Relaxed structures: Bi2InSbTe6

One point defect at a time was put into a sheet of Bi2InSbTe6: Te vacancy (site 6 of 6); Bi vacancy (site 1 of 2). The perfect cell has 20 atoms. Its lattice was held, and the atoms relaxed.

A sheet of Bi2InSbTe6, relaxed in PBE (VASP):
20
Lattice="-4.3671 7.5373 0 -4.3671 -7.5373 0 0 0 20.4197" pbc="T T F"
Te -4.367 -2.462 6.503
Te -6.551 1.274 6.482
Te -2.184 1.274 6.482
Te -4.367 5.075 6.503
Bi -6.551 -1.238 8.247
Bi -2.184 -1.238 8.247
Bi -4.367 -5.01 8.257
Bi -4.367 2.527 8.257
Te -6.551 3.734 10.325
Te -2.184 3.734 10.325
Te -4.367 -7.456 10.387
Te -4.367 0.082 10.387
Sb -4.367 -2.546 12.299
In -6.551 1.211 12.332
In -2.184 1.211 12.332
Sb -4.367 4.991 12.299
Te -4.367 -5.057 13.865
Te -6.551 -1.294 13.943
Te -2.184 -1.294 13.943
Te -4.367 2.48 13.865

A neutral Te vacancy (site 6 of 6) in a sheet of Bi2InSbTe6, 20-atom cell, relaxed in PBE (VASP):
19
Lattice="-4.3671 7.5373 0 -4.3671 -7.5373 0 0 0 20.4197" pbc="T T F"
Te -2.184 1.36 6.517
Te -4.394 -2.453 6.554
Te -4.34 5.084 6.554
Bi -4.232 -5.036 8.232
Bi -2.184 -1.176 8.2
Bi -4.503 2.502 8.232
Bi -6.551 -1.291 8.396
Te -2.184 3.756 10.163
Te -2.184 -3.742 10.318
Te -4.403 -7.408 10.391
Te -4.331 0.129 10.391
Sb -4.378 -2.551 12.275
In -6.551 1.221 12.286
Sb -4.356 4.986 12.275
In -2.184 1.065 12.429
Te -4.375 -5.041 13.837
Te -4.359 2.496 13.837
Te -6.551 -1.288 13.915
Te -2.184 -1.412 13.997

A neutral Bi vacancy (site 1 of 2) in a sheet of Bi2InSbTe6, 20-atom cell, spin-polarized, relaxed in PBE (VASP):
19
Lattice="-4.3671 7.5373 0 -4.3671 -7.5373 0 0 0 20.4197" pbc="T T F"
Te -4.367 -0.802 6.192
Te -4.367 4.929 6.524
Te -7.349 1.412 6.729
Te -1.386 1.412 6.729
Bi -6.595 -1.157 8.173
Bi -2.139 -1.157 8.173
Bi -4.367 2.519 8.483
Te -6.554 3.616 10.196
Te -2.18 3.616 10.196
Te -4.367 -0.093 10.395
Te -4.367 7.522 10.506
Sb -4.367 4.825 12.023
In -6.552 1.036 12.351
In -2.183 1.036 12.351
Sb -4.367 -2.673 12.452
Te -4.367 2.317 13.792
Te -4.367 -5.222 13.924
Te -6.586 -1.524 13.916
Te -2.148 -1.524 13.916
